Crystal record: Mn2IrPt (C2/m)

The starting structure is that of PtMn (P4/mmm), with 1/2 of the Pt replaced by Ir in one ordered arrangement.

The geometry is from PBEsol (our DFT code, 420 eV cutoff) under symmetry constraints. Single-point runs followed with r2SCAN (our DFT code) and LDA (VASP). Values from the machine-learned potential PET-OMat-S follow a separate relaxation.

Computing times, on virtual CPUs of a shared Intel Xeon (Granite Rapids) server
Method | k-points | One run
PBEsol (our DFT code) | 8×8×5 | 74 s on 16 CPUs
LDA (VASP) | 8×8×5 | not given
r2SCAN (our DFT code) | 8×8×5 | 92 s on 12 CPUs
PET-OMat-S | n/a | under 1 s on 1 CPU
One run is the wall time to compute the 12-atom cell from scratch, at fixed geometry with those k-points, plus any analysis of its bands, orbitals and charges, which differs between methods.

The density of states is a broadened average over interpolated bands, and can be 20% or more from the value at the Fermi level itself. The formation energy's elemental references include antiferromagnetic fcc Mn. Bulk Mn2IrPt was computed with parallel spins. At its relaxed geometry under PBEsol, the lower of two antiparallel starts ends about 170 meV per magnetic atom lower, so the moment, gap and stability given are not the ground state's.

Monoclinic, C2/m (No. 12), with a = 9.012 Å, b = 5.282 Å, c = 7.769 Å, β = 124.2°
Mn 4e (1/4, 1/4, 0), 8j (0.083, 0.242, 0.333)
Ir 2a (0, 0, 0), 4i (0.166, 0, 0.662)
Pt 2b (0, 1/2, 0), 4i (0.333, 0, 0.330)

At 0 K, PET-OMat-S finds no imaginary vibration in a supercell of 48 atoms.

Formation energy (eV/atom): PBEsol gives −0.145, PET-OMat-S gives −0.207
Spin moment per atom (μB): PBEsol gives 0.75, r2SCAN gives 1.74, LDA gives 0.62
Volume per atom (Å³): PBEsol gives 12.74, PET-OMat-S gives 12.75
Bulk modulus (GPa): PET-OMat-S gives 262
Density of states within 0.4 eV of E_F (states/eV per atom): PBEsol gives 1.13, r2SCAN gives 0.84, LDA gives 1.24

It has no band gap in PBEsol, and the states at the Fermi level are mainly Mn d.